Relaxed structures: Rb2TlInO4

In Rb2TlInO4, a fraction x of the Rb atoms was replaced by Cs. Every composition used one cell of 8 atoms with 2 of these sites, and the atoms and the lattice relaxed.

Rb2TlInO4 (P2/m), relaxed in r2SCAN+D4:
{"group": "P2/m", "cell": {"a": 5.907, "b": 3.402, "c": 6.679, "beta": 107.09}, "sites": [["In", "1g", 0.5, 0, 0.5], ["O", "2m", 0.2384, 0, 0.6811], ["O", "2n", 0.2841, 0.5, 0.3213], ["Rb", "1a", 0, 0, 0], ["Rb", "1e", 0.5, 0.5, 0], ["Tl", "1f", 0, 0.5, 0.5]]}

CsRbTlInO4 (P2/m), relaxed in PBEsol:
{"group": "P2/m", "cell": {"a": 5.957, "b": 3.441, "c": 6.785, "beta": 106.88}, "sites": [["Cs", "1a", 0, 0, 0], ["In", "1g", 0.5, 0, 0.5], ["O", "2m", 0.2395, 0, 0.6782], ["O", "2n", 0.2874, 0.5, 0.3272], ["Rb", "1e", 0.5, 0.5, 0], ["Tl", "1f", 0, 0.5, 0.5]]}

CsRbTlInO4 (P2/m), relaxed in r2SCAN+D4:
{"group": "P2/m", "cell": {"a": 5.954, "b": 3.442, "c": 6.836, "beta": 106.74}, "sites": [["Cs", "1a", 0, 0, 0], ["In", "1g", 0.5, 0, 0.5], ["O", "2m", 0.2395, 0, 0.6763], ["O", "2n", 0.2882, 0.5, 0.3294], ["Rb", "1e", 0.5, 0.5, 0], ["Tl", "1f", 0, 0.5, 0.5]]}

Cs2TlInO4 (P2/m), relaxed in PBEsol:
{"group": "P2/m", "cell": {"a": 6.018, "b": 3.468, "c": 6.924, "beta": 106.8}, "sites": [["Cs", "1a", 0, 0, 0], ["Cs", "1e", 0.5, 0.5, 0], ["In", "1g", 0.5, 0, 0.5], ["O", "2m", 0.2346, 0, 0.6702], ["O", "2n", 0.2873, 0.5, 0.331], ["Tl", "1f", 0, 0.5, 0.5]]}
